Relaxed structures: K2NiF6

One point defect at a time was put into K2NiF6: F vacancy; Ni vacancy. The perfect cell has 36 atoms. Its lattice was held, and the atoms relaxed.

K2NiF6 (Fm-3m), relaxed in HSE06:
{"group": "Fm-3m", "cell": {"a": 8.206}, "sites": [["F", "24e", 0, 0, 0.2153], ["K", "8c", 0.25, 0.25, 0.25], ["Ni", "4a", 0, 0, 0]]}

K2NiF6 (Fm-3m), relaxed in r2SCAN:
{"group": "Fm-3m", "cell": {"a": 8.041}, "sites": [["F", "24e", 0, 0, 0.221], ["K", "8c", 0.25, 0.25, 0.25], ["Ni", "4a", 0, 0, 0]]}

K2NiF6 (Fm-3m), relaxed in r2SCAN+rVV10:
{"group": "Fm-3m", "cell": {"a": 7.939}, "sites": [["F", "24e", 0, 0, 0.2237], ["K", "8c", 0.25, 0.25, 0.25], ["Ni", "4a", 0, 0, 0]]}

A neutral F vacancy in K2NiF6 (Fm-3m), 36-atom cell, spin-polarized, relaxed in HSE06:
{"group": "P4mm", "cell": {"a": 8.206, "c": 8.206}, "sites": [["F", "1a", 0, 0, 0.2253], ["F", "1a", 0, 0, 0.7945], ["F", "1b", 0.5, 0.5, 0.2186], ["F", "2c", 0, 0.5, 0.2894], ["F", "2c", 0, 0.5, 0.7198], ["F", "4e", 0, 0.2152, 0.0104], ["F", "4e", 0, 0.2847, 0.5048], ["F", "4f", 0.2157, 0.5, 0.5061], ["F", "4f", 0.284, 0.5, 0.9662], ["K", "4d", 0.2395, 0.2395, 0.7531], ["K", "4d", 0.2578, 0.2578, 0.248], ["Ni", "1a", 0, 0, 0.0113], ["Ni", "1b", 0.5, 0.5, 0.9873], ["Ni", "2c", 0, 0.5, 0.5051]]}

A neutral F vacancy in K2NiF6 (Fm-3m), 36-atom cell, spin-polarized, relaxed in PBEsol:
{"group": "P4mm", "cell": {"a": 8.088, "c": 8.088}, "sites": [["F", "1a", 0, 0, 0.228], ["F", "1a", 0, 0, 0.7872], ["F", "1b", 0.5, 0.5, 0.2257], ["F", "2c", 0, 0.5, 0.2837], ["F", "2c", 0, 0.5, 0.7243], ["F", "4e", 0, 0.2203, 0.0079], ["F", "4e", 0, 0.2796, 0.5039], ["F", "4f", 0.2207, 0.5, 0.5055], ["F", "4f", 0.2796, 0.5, 0.9717], ["K", "4d", 0.2408, 0.2408, 0.7527], ["K", "4d", 0.2567, 0.2567, 0.2473], ["Ni", "1a", 0, 0, 0.0088], ["Ni", "1b", 0.5, 0.5, 0.9904], ["Ni", "2c", 0, 0.5, 0.5044]]}

A neutral F vacancy in K2NiF6 (Fm-3m), 36-atom cell, spin-polarized, relaxed in r2SCAN:
{"group": "P4mm", "cell": {"a": 8.041, "c": 8.041}, "sites": [["F", "1a", 0, 0, 0.2283], ["F", "1a", 0, 0, 0.7863], ["F", "1b", 0.5, 0.5, 0.2284], ["F", "2c", 0, 0.5, 0.2828], ["F", "2c", 0, 0.5, 0.7245], ["F", "4e", 0, 0.2208, 0.0075], ["F", "4e", 0, 0.279, 0.5032], ["F", "4f", 0.2213, 0.5, 0.5054], ["F", "4f", 0.2786, 0.5, 0.9732], ["K", "4d", 0.2409, 0.2409, 0.7521], ["K", "4d", 0.2567, 0.2567, 0.2472], ["Ni", "1a", 0, 0, 0.0086], ["Ni", "1b", 0.5, 0.5, 0.9925], ["Ni", "2c", 0, 0.5, 0.5039]]}

A neutral F vacancy in K2NiF6 (Fm-3m), 36-atom cell, spin-polarized, relaxed in r2SCAN+rVV10:
{"group": "P4mm", "cell": {"a": 7.939, "c": 7.939}, "sites": [["F", "1a", 0, 0, 0.2303], ["F", "1a", 0, 0, 0.7829], ["F", "1b", 0.5, 0.5, 0.2328], ["F", "2c", 0, 0.5, 0.2796], ["F", "2c", 0, 0.5, 0.7266], ["F", "4e", 0, 0.2235, 0.0067], ["F", "4e", 0, 0.2764, 0.5024], ["F", "4f", 0.224, 0.5, 0.5051], ["F", "4f", 0.2759, 0.5, 0.9754], ["K", "4d", 0.2416, 0.2416, 0.7516], ["K", "4d", 0.2562, 0.2562, 0.247], ["Ni", "1a", 0, 0, 0.0078], ["Ni", "1b", 0.5, 0.5, 0.9943], ["Ni", "2c", 0, 0.5, 0.5034]]}
